Al2B2N3Sb (Pmm2)

This crystal was derived from Al2B2N3P (Pmm2; itself made from BN by substitution) by replacing P by Sb.

Structure relaxed by PBE+D3(BJ) in our DFT code.

Computing times, on virtual CPUs of a shared Intel Xeon (Granite Rapids) server
Method | k-points | One run
PBE+D3(BJ) (our DFT code) | 13×6×8 | 1.7 min on 1 CPU
r2SCAN+rVV10 (VASP) | 13×6×8 | not given
One run is the wall time to compute the 8-atom cell from scratch, at fixed geometry with those k-points, plus any analysis of its bands, orbitals and charges, which differs between methods.

A machine-learned potential finds that this structure, once disturbed, distorts and gains at least 183 meV per atom. The density of states is a broadened average over interpolated bands, and can be 20% or more from the value at the Fermi level itself.

Method | Formation energy (eV/atom) | Volume per atom (Å³) | Density of states at E_F (states/eV per atom)
PBE+D3(BJ) | −0.127 | 13.63 | 0.12

It has no band gap in PBE+D3(BJ), and the states at the Fermi level are mainly B p.

The crystal is orthorhombic, Pmm2 (No. 25), with a = 3.060 Å, b = 6.457 Å, c = 5.520 Å. Its sites are B 1b (0, 1/2, 0.063), 1d (1/2, 1/2, 0.427); N 1c (1/2, 0, 0.180), 1a (0, 0, 0.680), 1b (0, 1/2, 0.321); Al 1a (0, 0, 0.008), 1c (1/2, 0, 0.508); Sb 1d (1/2, 1/2, 0.813).